Relaxed structures: FeCoB

The amount of C in FeCoB was varied, by putting it in place of one B atom in cells of 24 and 12 atoms. In each cell the atoms and the lattice relaxed.

C substituting for B in FeCoB (Ima2), 12.5% C, spin-polarized, relaxed in PBEsol:
24
Lattice="-4.1842 0.006 4.9378 -4.1842 0.006 -4.9378 4.1914 -4.9555 0" pbc="T T T"
Fe -3.13 -1.62 -4.505
B -4.312 0.005 -3.714
Co -3.127 -3.27 -2.87
Fe -3.129 -0.789 -2.098
Fe -1.049 -4.137 -2.037
B -4.181 -2.469 -1.247
B -2.088 -2.475 -1.242
B 0.004 -2.475 -1.235
Co -3.134 -4.146 -0.368
Co 1.059 -4.127 -0.425
Co -5.227 -0.791 -0.368
Co -1.052 -0.822 -0.425
Fe -5.231 -3.261 0.408
Fe -1.047 -3.323 0.433
Fe -3.131 -1.676 0.408
B 0.135 -4.949 1.223
C -6.276 0.009 1.219
B -2.092 0.003 1.224
Co -3.141 -3.305 2.057
Co -1.05 -1.674 2.068
Co -5.22 -1.632 2.057
Fe -1.048 -4.155 2.84
Fe -3.128 -0.807 2.901
B -2.089 -2.468 3.696

C substituting for B in FeCoB (Ima2), 25% C, spin-polarized, relaxed in PBEsol:
12
Lattice="4.2218 -0.0155 0 0 0 -4.899 -0.0185 4.9165 0" pbc="T T T"
Fe 3.147 1.607 -4.481
Fe 1.056 3.294 -4.481
B 0 0 -3.684
C 2.111 -0.008 -3.69
Co 1.049 1.635 -2.849
Co 3.154 3.266 -2.849
Fe 3.143 0.788 -2.068
Fe 1.06 4.113 -2.068
B -0.009 2.458 -1.229
B 2.102 2.45 -1.23
Co 1.056 0.808 -0.383
Co 3.147 4.092 -0.383
